Relaxed structures: La3Sn

In La3Sn, every Sn atom was replaced by Al, In or Pb. Each began in the structure of La3Sn, and the atoms and the lattice relaxed within its symmetry.

La3In (Pm-3m), relaxed in PBEsol (Quantum ESPRESSO):
{"group": "Pm-3m", "cell": {"a": 4.964}, "sites": [["In", "1a", 0, 0, 0], ["La", "3c", 0, 0.5, 0.5]]}

La3Al (Pm-3m), held on the lattice of La3Sn, relaxed in PBEsol (Quantum ESPRESSO):
{"group": "Pm-3m", "cell": {"a": 4.945}, "sites": [["Al", "1a", 0, 0, 0], ["La", "3c", 0, 0.5, 0.5]]}
